Relaxed structures: TaMoN2

A uniaxial stress strained TaMoN2 along [010]. Positive strain is tensile. Indices refer to the conventional cell of the ordered crystal (Imm2). On the hexagonal axes of the simpler crystal in which Mo and Ta aren't told apart, [010] is of the type <0001>. The atoms and the rest of the lattice relaxed, so that the only stress is the imposed one.

TaMoN2 (Imm2), -2.4% uniaxial strain along [010], relaxed in PBEsol (VASP):
{"group": "Imm2", "cell": {"a": 2.918, "b": 11.192, "c": 4.951}, "sites": [["Mo", "4d", 0, 0.3761, 0], ["N", "2a", 0, 0, 0.334], ["N", "2b", 0, 0.5, 0.3393], ["N", "4d", 0, 0.2496, 0.6603], ["Ta", "4d", 0, 0.1261, 0.0031]]}

TaMoN2 (Imm2), -1.2% uniaxial strain along [010], relaxed in PBEsol (VASP):
{"group": "Imm2", "cell": {"a": 2.908, "b": 11.33, "c": 4.934}, "sites": [["Mo", "4d", 0, 0.1241, 0.0003], ["N", "2a", 0, 0, 0.339], ["N", "2b", 0, 0.5, 0.3342], ["N", "4d", 0, 0.2503, 0.6601], ["Ta", "4d", 0, 0.374, 0.0029]]}

TaMoN2 (Imm2), +1.2% uniaxial strain along [010], relaxed in PBEsol (VASP):
{"group": "Imm2", "cell": {"a": 2.889, "b": 11.605, "c": 4.905}, "sites": [["Mo", "4d", 0, 0.3756, 0.9991], ["N", "2a", 0, 0, 0.6652], ["N", "2b", 0, 0.5, 0.6613], ["N", "4d", 0, 0.2497, 0.3401], ["Ta", "4d", 0, 0.1258, 0.9975]]}

TaMoN2 (Imm2), +2.4% uniaxial strain along [010], relaxed in PBEsol (VASP):
{"group": "Imm2", "cell": {"a": 2.881, "b": 11.743, "c": 4.891}, "sites": [["Mo", "4d", 0, 0.3754, 0.001], ["N", "2a", 0, 0, 0.3351], ["N", "2b", 0, 0.5, 0.3386], ["N", "4d", 0, 0.2497, 0.6598], ["Ta", "4d", 0, 0.1257, 0.0024]]}

TaMoN2 (Imm2), +2.4% uniaxial strain along [010], other dimensions held, relaxed in PBEsol (VASP):
{"group": "Imm2", "cell": {"a": 2.898, "b": 11.743, "c": 4.919}, "sites": [["Mo", "4d", 0, 0.3755, 0.9991], ["N", "2a", 0, 0, 0.6654], ["N", "2b", 0, 0.5, 0.6611], ["N", "4d", 0, 0.2498, 0.3403], ["Ta", "4d", 0, 0.1257, 0.9974]]}
